Relaxed structures: CsKF2

In CsKF2, one Cs atom in 8 was replaced by Sr, Ba or Tl. All runs used one cell of 32 atoms, in which the atoms and the lattice relaxed.

Sr substituting for Cs in CsKF2 (P4/mmm), 1 in 8, relaxed in PBE (VASP):
{"group": "I4/mmm", "cell": {"a": 11.691, "c": 11.638}, "sites": [["Cs", "2b", 0, 0, 0.5], ["Cs", "4c", 0, 0.5, 0], ["Cs", "8h", 0.2498, 0.2498, 0.5], ["F", "4d", 0, 0.5, 0.25], ["F", "4e", 0, 0, 0.2157], ["F", "8f", 0.25, 0.25, 0.25], ["F", "8i", 0, 0.2114, 0], ["F", "8j", 0, 0.2499, 0.5], ["K", "16n", 0, 0.2486, 0.2487], ["Sr", "2a", 0, 0, 0]]}

Ba substituting for Cs in CsKF2 (P4/mmm), 1 in 8, relaxed in PBE (VASP):
{"group": "I4/mmm", "cell": {"a": 11.759, "c": 11.694}, "sites": [["Ba", "2a", 0, 0, 0], ["Cs", "2b", 0, 0, 0.5], ["Cs", "4c", 0, 0.5, 0], ["Cs", "8h", 0.2482, 0.2482, 0.5], ["F", "4d", 0, 0.5, 0.25], ["F", "4e", 0, 0, 0.2277], ["F", "8f", 0.25, 0.25, 0.25], ["F", "8i", 0, 0.2247, 0], ["F", "8j", 0, 0.2505, 0.5], ["K", "16n", 0, 0.2521, 0.2523]]}

Tl substituting for Cs in CsKF2 (P4/mmm), 1 in 8, relaxed in PBE (VASP):
{"group": "I4/mmm", "cell": {"a": 11.625, "c": 11.582}, "sites": [["Cs", "2b", 0, 0, 0.5], ["Cs", "4c", 0, 0.5, 0], ["Cs", "8h", 0.2495, 0.2495, 0], ["F", "4d", 0, 0.5, 0.25], ["F", "4e", 0, 0, 0.2429], ["F", "8f", 0.25, 0.25, 0.25], ["F", "8i", 0, 0.2416, 0], ["F", "8j", 0, 0.2498, 0.5], ["K", "16n", 0, 0.2471, 0.2465], ["Tl", "2a", 0, 0, 0]]}
